Relaxed structures: InGaO3

In InGaO3, one Ga atom in 6 was replaced by V or Ir. All runs used one cell of 30 atoms, in which the atoms and the lattice relaxed.

InGaO3 (P63/mmc), relaxed in r2SCAN0:
{"group": "P6_3/mmc", "cell": {"a": 3.294, "c": 11.96}, "sites": [["Ga", "2d", "1/3", "2/3", 0.75], ["In", "2a", 0, 0, 0], ["O", "2b", 0, 0, 0.25], ["O", "4f", "1/3", "2/3", 0.5873]]}

V substituting for Ga in InGaO3 (P63/mmc), 1 in 6, spin-polarized, relaxed in r2SCAN:
{"group": "P-62m", "cell": {"a": 5.763, "c": 12.075}, "sites": [["Ga", "2c", "1/3", "2/3", 0], ["Ga", "3g", 0, 0.3343, 0.5], ["In", "6i", 0, 0.667, 0.2511], ["O", "2e", 0, 0, 0.1673], ["O", "3f", 0, 0.6674, 0], ["O", "3g", 0, 0.6681, 0.5], ["O", "4h", "1/3", "2/3", 0.1615], ["O", "6i", 0, 0.3362, 0.3379], ["V", "1a", 0, 0, 0]]}

V substituting for Ga in InGaO3 (P63/mmc), 1 in 6, spin-polarized, relaxed in PBEsol:
{"group": "P-62m", "cell": {"a": 5.778, "c": 12.061}, "sites": [["Ga", "2c", "1/3", "2/3", 0], ["Ga", "3g", 0, 0.3341, 0.5], ["In", "6i", 0, 0.6671, 0.2508], ["O", "2e", 0, 0, 0.1648], ["O", "3f", 0, 0.6743, 0], ["O", "3g", 0, 0.6678, 0.5], ["O", "4h", "1/3", "2/3", 0.1603], ["O", "6i", 0, 0.3357, 0.3368], ["V", "1a", 0, 0, 0]]}

V substituting for Ga in InGaO3 (P63/mmc), 1 in 6, spin-polarized, relaxed in r2SCAN+D3(BJ)-ATM:
{"group": "P-62m", "cell": {"a": 5.754, "c": 12.051}, "sites": [["Ga", "2c", "1/3", "2/3", 0], ["Ga", "3g", 0, 0.3343, 0.5], ["In", "6i", 0, 0.667, 0.2511], ["O", "2e", 0, 0, 0.1672], ["O", "3f", 0, 0.6674, 0], ["O", "3g", 0, 0.6681, 0.5], ["O", "4h", "1/3", "2/3", 0.1615], ["O", "6i", 0, 0.3361, 0.3379], ["V", "1a", 0, 0, 0]]}

V substituting for Ga in InGaO3 (P63/mmc), 1 in 6, spin-polarized, relaxed in r2SCAN0:
{"group": "P-62m", "cell": {"a": 5.717, "c": 11.996}, "sites": [["Ga", "2c", "1/3", "2/3", 0], ["Ga", "3g", 0, 0.3342, 0.5], ["In", "6i", 0, 0.6668, 0.2513], ["O", "2e", 0, 0, 0.1678], ["O", "3f", 0, 0.665, 0], ["O", "3g", 0, 0.6679, 0.5], ["O", "4h", "1/3", "2/3", 0.1622], ["O", "6i", 0, 0.3358, 0.338], ["V", "1a", 0, 0, 0]]}

Ir substituting for Ga in InGaO3 (P63/mmc), 1 in 6, spin-polarized, relaxed in PBEsol:
{"group": "Amm2", "cell": {"a": 12.054, "b": 10.177, "c": 5.717}, "sites": [["Ga", "2a", 0, 0, 0.995], ["Ga", "4d", 0, 0.1648, 0.4983], ["Ga", "4e", 0.5, 0.1516, 0.865], ["In", "4c", 0.2566, 0, 0.6693], ["In", "8f", 0.2444, 0.1685, 0.1665], ["Ir", "2b", 0.5, 0, 0.2763], ["O", "2a", 0, 0, 0.6586], ["O", "2b", 0.5, 0, 0.6741], ["O", "4c", 0.1598, 0, 0.9999], ["O", "4c", 0.3348, 0, 0.3133], ["O", "4d", 0, 0.1692, 0.1619], ["O", "4e", 0.5, 0.1852, 0.2042], ["O", "8f", 0.1635, 0.163, 0.5034], ["O", "8f", 0.3352, 0.1658, 0.8426]]}

Ir substituting for Ga in InGaO3 (P63/mmc), 1 in 6, spin-polarized, relaxed in r2SCAN+D3(BJ)-ATM:
{"group": "Amm2", "cell": {"a": 11.997, "b": 10.116, "c": 5.753}, "sites": [["Ga", "2a", 0, 0, 0.9961], ["Ga", "4d", 0, 0.1644, 0.5001], ["Ga", "4e", 0.5, 0.1538, 0.8613], ["In", "4c", 0.2575, 0, 0.6698], ["In", "8f", 0.2436, 0.1687, 0.1665], ["Ir", "2b", 0.5, 0, 0.2731], ["O", "2a", 0, 0, 0.662], ["O", "2b", 0.5, 0, 0.6881], ["O", "4c", 0.1599, 0, 0.9986], ["O", "4c", 0.3338, 0, 0.314], ["O", "4d", 0, 0.1691, 0.1649], ["O", "4e", 0.5, 0.185, 0.1951], ["O", "8f", 0.1632, 0.1625, 0.5029], ["O", "8f", 0.3347, 0.1671, 0.8434]]}
